Relaxed structures: BaCaAu2Si2

In BaCaAu2Si2, every Au atom was replaced by Cu, Pd, Ag or Cd. Each began in the structure of BaCaAu2Si2, and the atoms and the lattice relaxed within its symmetry.

BaCaCu2Si2 (Pmm2), held on the lattice of BaCaAu2Si2, relaxed in PBEsol (GPAW):
{"group": "Pmm2", "cell": {"a": 4.267, "b": 4.591, "c": 7.452}, "sites": [["Ba", "1c", 0.5, 0, 0.4982], ["Ca", "1a", 0, 0, 0.0045], ["Cu", "1b", 0, 0.5, 0.6833], ["Cu", "1d", 0.5, 0.5, 0.1593], ["Si", "1b", 0, 0.5, 0.3099], ["Si", "1d", 0.5, 0.5, 0.8449]]}
